Relaxed structures: CaZrP

Films of CaZrP were cut with (001) or (100) faces. Each has the bulk's composition, and bare surfaces. Indices refer to the conventional cell of the ordered crystal (P4/nmm). The in-plane lattice was held at the bulk's, and all atoms relaxed.

The (001) surface of CaZrP (P4/nmm), 7.7 Å film, relaxed in r2SCAN:
6
Lattice="4.1368 0 0 0 4.1368 0 0 0 18.4008" pbc="T T F"
Ca 0 2.068 6.476
P 2.068 0 7.306
Zr 0 0 9.2
Zr 2.068 2.068 9.2
P 0 2.068 11.095
Ca 2.068 0 11.925

The (001) surface of CaZrP (P4/nmm), 7.7 Å film, relaxed in PBEsol:
6
Lattice="4.0998 0 0 0 4.0998 0 0 0 18.4008" pbc="T T F"
Ca 0 2.05 6.504
P 2.05 0 7.346
Zr 0 0 9.2
Zr 2.05 2.05 9.2
P 0 2.05 11.055
Ca 2.05 0 11.897

The (100) surface of CaZrP (P4/nmm), 10.2 Å film, relaxed in r2SCAN:
15
Lattice="4.1368 0 0 0 7.7465 0 0 0 21.1995" pbc="T T F"
Ca 0 4.942 6.345
Zr 2.068 0.218 6.415
P 0 1.873 6.628
P 2.068 5.83 8.422
Zr 0 7.68 8.541
Ca 2.068 2.738 8.556
P 0 1.883 10.6
Ca 0 5.015 10.6
Zr 2.068 7.69 10.6
Ca 2.068 2.738 12.644
Zr 0 7.68 12.659
P 2.068 5.83 12.778
P 0 1.873 14.572
Zr 2.068 0.218 14.784
Ca 0 4.942 14.854

The (100) surface of CaZrP (P4/nmm), 10.2 Å film, relaxed in PBEsol:
15
Lattice="4.0998 0 0 0 7.6565 0 0 0 21.1995" pbc="T T F"
Ca 0 4.884 6.413
Zr 2.05 0.198 6.46
P 0 1.84 6.68
P 2.05 5.793 8.432
Ca 2.05 2.715 8.577
Zr 0 7.59 8.568
P 0 1.837 10.6
Ca 0 4.951 10.6
Zr 2.05 7.609 10.6
Ca 2.05 2.715 12.622
Zr 0 7.59 12.631
P 2.05 5.793 12.768
P 0 1.84 14.52
Zr 2.05 0.198 14.739
Ca 0 4.884 14.787
